Relaxed structures: NbC

In NbC, every Nb atom was replaced by V or Zr. Each began in the structure of NbC, and the atoms and the lattice relaxed within its symmetry.

VC (Fm-3m), held on the lattice of NbC, spin-polarized, relaxed in PBEsol (Quantum ESPRESSO):
{"group": "Fm-3m", "cell": {"a": 4.447}, "sites": [["C", "4b", 0, 0, 0.5], ["V", "4a", 0, 0, 0]]}

VC (Fm-3m), held on the lattice of NbC, spin-polarized, relaxed in LDA (GPAW):
{"group": "Fm-3m", "cell": {"a": 4.416}, "sites": [["C", "4b", 0, 0, 0.5], ["V", "4a", 0, 0, 0]]}

VC (Fm-3m), held on the lattice of NbC, spin-polarized, relaxed in r2SCAN (VASP) (doubtful):
{"group": "Fm-3m", "cell": {"a": 4.481}, "sites": [["C", "4b", 0, 0, 0.5], ["V", "4a", 0, 0, 0]]}
